Relaxed structures: BaZrS3

In BaZrS3, every S atom was replaced by Se or Te. Each began in the structure of BaZrS3, and the atoms and the lattice relaxed within its symmetry.

BaZrSe3 (P63/mmc), held on the lattice of BaZrS3, relaxed in PBEsol (VASP):
{"group": "P6_3/mmc", "cell": {"a": 6.765, "c": 6.146}, "sites": [["Ba", "2d", "1/3", "2/3", 0.75], ["Se", "6h", 0.1816, 0.3632, 0.25], ["Zr", "2a", 0, 0, 0]]}
